Relaxed structures: C16H4F6P2Se2

Hydrostatic pressure was applied to C16H4F6P2Se2. The atoms and the lattice relaxed at each pressure.

C16H4F6P2Se2 (P-1), relaxed in HSE06+D3 (VASP):
{"group": "P-1", "cell": {"a": 3.999, "b": 6.214, "c": 16.232, "alpha": 94.65, "beta": 96.13, "gamma": 97.6}, "sites": [["C", "2i", 0.0736, 0.1079, 0.0037], ["C", "2i", 0.2123, 0.9354, 0.1478], ["C", "2i", 0.2393, 0.7033, 0.2657], ["C", "2i", 0.3273, 0.9729, 0.632], ["C", "2i", 0.3363, 0.9018, 0.2331], ["C", "2i", 0.3554, 0.6685, 0.3455], ["C", "2i", 0.4277, 0.1706, 0.6034], ["C", "2i", 0.4464, 0.9422, 0.7125], ["F", "2i", 0.2581, 0.4786, 0.3759], ["F", "2i", 0.3184, 0.2096, 0.5258], ["F", "2i", 0.3411, 0.7468, 0.739], ["H", "2i", 0.0679, 0.5739, 0.2283], ["H", "2i", 0.1599, 0.8451, 0.593], ["P", "2i", 0.0298, 0.2667, 0.9198], ["Se", "2i", 0.3131, 0.2063, 0.1071]]}

C16H4F6P2Se2 (P-1), at 1.5 GPa, relaxed in HSE06+D3 (VASP):
{"group": "P-1", "cell": {"a": 3.783, "b": 6.013, "c": 15.965, "alpha": 95.43, "beta": 94.76, "gamma": 96.3}, "sites": [["C", "2i", 0.0742, 0.1112, 0.0044], ["C", "2i", 0.2122, 0.9302, 0.1488], ["C", "2i", 0.2335, 0.6909, 0.2674], ["C", "2i", 0.3231, 0.977, 0.6287], ["C", "2i", 0.3356, 0.8946, 0.2348], ["C", "2i", 0.3493, 0.6559, 0.3482], ["C", "2i", 0.4273, 0.18, 0.6001], ["C", "2i", 0.4426, 0.9458, 0.71], ["F", "2i", 0.2461, 0.4624, 0.3795], ["F", "2i", 0.3151, 0.2213, 0.5219], ["F", "2i", 0.3331, 0.7457, 0.7368], ["H", "2i", 0.057, 0.559, 0.2294], ["H", "2i", 0.1524, 0.8462, 0.589], ["P", "2i", 0.0314, 0.2767, 0.9206], ["Se", "2i", 0.3139, 0.2102, 0.1093]]}

C16H4F6P2Se2 (P-1), at 1.5 GPa, relaxed in rVV10 (our DFT code):
{"group": "P-1", "cell": {"a": 3.744, "b": 6.013, "c": 15.919, "alpha": 96.03, "beta": 93.45, "gamma": 96.43}, "sites": [["C", "2i", 0.0751, 0.1119, 0.0043], ["C", "2i", 0.2086, 0.9292, 0.1506], ["C", "2i", 0.2291, 0.6877, 0.2691], ["C", "2i", 0.3211, 0.9756, 0.6266], ["C", "2i", 0.3318, 0.8938, 0.2363], ["C", "2i", 0.348, 0.6529, 0.35], ["C", "2i", 0.425, 0.1813, 0.5983], ["C", "2i", 0.444, 0.9448, 0.7079], ["F", "2i", 0.2433, 0.4566, 0.3818], ["F", "2i", 0.3085, 0.2246, 0.5198], ["F", "2i", 0.3336, 0.7406, 0.7349], ["H", "2i", 0.0514, 0.5544, 0.2311], ["H", "2i", 0.1494, 0.8432, 0.5869], ["P", "2i", 0.0395, 0.2807, 0.9202], ["Se", "2i", 0.3182, 0.2151, 0.1108]]}

C16H4F6P2Se2 (P-1), at 1.5 GPa, relaxed in r2SCAN+D3(BJ) (our DFT code):
{"group": "P-1", "cell": {"a": 3.721, "b": 5.991, "c": 15.887, "alpha": 96.04, "beta": 93.88, "gamma": 96.02}, "sites": [["C", "2i", 0.0755, 0.1118, 0.0046], ["C", "2i", 0.2085, 0.929, 0.1496], ["C", "2i", 0.229, 0.6877, 0.2677], ["C", "2i", 0.3232, 0.9779, 0.6276], ["C", "2i", 0.332, 0.893, 0.2353], ["C", "2i", 0.347, 0.6524, 0.3485], ["C", "2i", 0.4277, 0.1826, 0.5995], ["C", "2i", 0.4445, 0.9464, 0.7089], ["F", "2i", 0.2438, 0.4587, 0.3797], ["F", "2i", 0.3137, 0.2256, 0.5218], ["F", "2i", 0.3342, 0.7456, 0.7353], ["H", "2i", 0.0511, 0.5558, 0.2295], ["H", "2i", 0.1512, 0.8466, 0.5879], ["P", "2i", 0.0379, 0.2795, 0.9211], ["Se", "2i", 0.3161, 0.211, 0.1103]]}

C16H4F6P2Se2 (P-1), at 3 GPa, relaxed in HSE06+D3 (VASP):
{"group": "P-1", "cell": {"a": 3.665, "b": 5.904, "c": 15.81, "alpha": 95.99, "beta": 93.92, "gamma": 95.56}, "sites": [["C", "2i", 0.0744, 0.113, 0.0049], ["C", "2i", 0.2117, 0.9274, 0.1491], ["C", "2i", 0.228, 0.6845, 0.2681], ["C", "2i", 0.3215, 0.9788, 0.6269], ["C", "2i", 0.3345, 0.8907, 0.2355], ["C", "2i", 0.3444, 0.6492, 0.3493], ["C", "2i", 0.4282, 0.185, 0.5986], ["C", "2i", 0.4419, 0.9474, 0.7086], ["F", "2i", 0.2366, 0.4543, 0.3812], ["F", "2i", 0.3137, 0.2286, 0.5204], ["F", "2i", 0.3303, 0.7449, 0.7357], ["H", "2i", 0.0481, 0.5517, 0.2297], ["H", "2i", 0.1487, 0.8464, 0.5868], ["P", "2i", 0.0334, 0.2822, 0.9213], ["Se", "2i", 0.3146, 0.2124, 0.1105]]}

C16H4F6P2Se2 (P-1), at 3 GPa, relaxed in rVV10 (our DFT code):
{"group": "P-1", "cell": {"a": 3.645, "b": 5.931, "c": 15.783, "alpha": 96.55, "beta": 92.73, "gamma": 95.86}, "sites": [["C", "2i", 0.0755, 0.1132, 0.0047], ["C", "2i", 0.2054, 0.928, 0.1511], ["C", "2i", 0.221, 0.6837, 0.2698], ["C", "2i", 0.3224, 0.9766, 0.6248], ["C", "2i", 0.3275, 0.8918, 0.2372], ["C", "2i", 0.3405, 0.6486, 0.3511], ["C", "2i", 0.4275, 0.185, 0.597], ["C", "2i", 0.4461, 0.9453, 0.7065], ["F", "2i", 0.2313, 0.4515, 0.3833], ["F", "2i", 0.3064, 0.231, 0.5187], ["F", "2i", 0.3338, 0.7393, 0.7336], ["H", "2i", 0.0391, 0.5502, 0.2314], ["H", "2i", 0.1483, 0.8433, 0.5847], ["P", "2i", 0.0433, 0.2843, 0.9206], ["Se", "2i", 0.3169, 0.2174, 0.1121]]}

C16H4F6P2Se2 (P-1), at 6 GPa, relaxed in HSE06+D3 (VASP):
{"group": "P-1", "cell": {"a": 3.513, "b": 5.768, "c": 15.605, "alpha": 96.85, "beta": 92.88, "gamma": 94.53}, "sites": [["C", "2i", 0.0754, 0.1152, 0.0055], ["C", "2i", 0.2097, 0.9246, 0.1497], ["C", "2i", 0.2177, 0.677, 0.2687], ["C", "2i", 0.3209, 0.9819, 0.6244], ["C", "2i", 0.331, 0.8861, 0.2365], ["C", "2i", 0.3343, 0.6411, 0.3505], ["C", "2i", 0.4309, 0.192, 0.5969], ["C", "2i", 0.4419, 0.9498, 0.7067], ["F", "2i", 0.2193, 0.4448, 0.383], ["F", "2i", 0.3114, 0.2396, 0.5187], ["F", "2i", 0.3261, 0.7444, 0.734], ["H", "2i", 0.0302, 0.5444, 0.2296], ["H", "2i", 0.1432, 0.8486, 0.5837], ["P", "2i", 0.0382, 0.2888, 0.9221], ["Se", "2i", 0.3158, 0.2156, 0.1123]]}

C16H4F6P2Se2 (P-1), at 6 GPa, relaxed in rVV10 (our DFT code):
{"group": "P-1", "cell": {"a": 3.511, "b": 5.814, "c": 15.613, "alpha": 97.24, "beta": 91.98, "gamma": 94.92}, "sites": [["C", "2i", 0.0765, 0.1151, 0.0053], ["C", "2i", 0.2043, 0.9255, 0.1516], ["C", "2i", 0.2121, 0.6769, 0.27], ["C", "2i", 0.3235, 0.9794, 0.6224], ["C", "2i", 0.3248, 0.8874, 0.238], ["C", "2i", 0.3303, 0.6413, 0.3519], ["C", "2i", 0.4325, 0.1912, 0.5955], ["C", "2i", 0.4467, 0.9478, 0.7048], ["F", "2i", 0.2139, 0.4436, 0.3848], ["F", "2i", 0.3074, 0.2414, 0.5174], ["F", "2i", 0.3301, 0.7398, 0.7322], ["H", "2i", 0.0243, 0.5438, 0.2309], ["H", "2i", 0.1464, 0.8453, 0.5815], ["P", "2i", 0.0479, 0.2895, 0.9214], ["Se", "2i", 0.3175, 0.22, 0.1138]]}
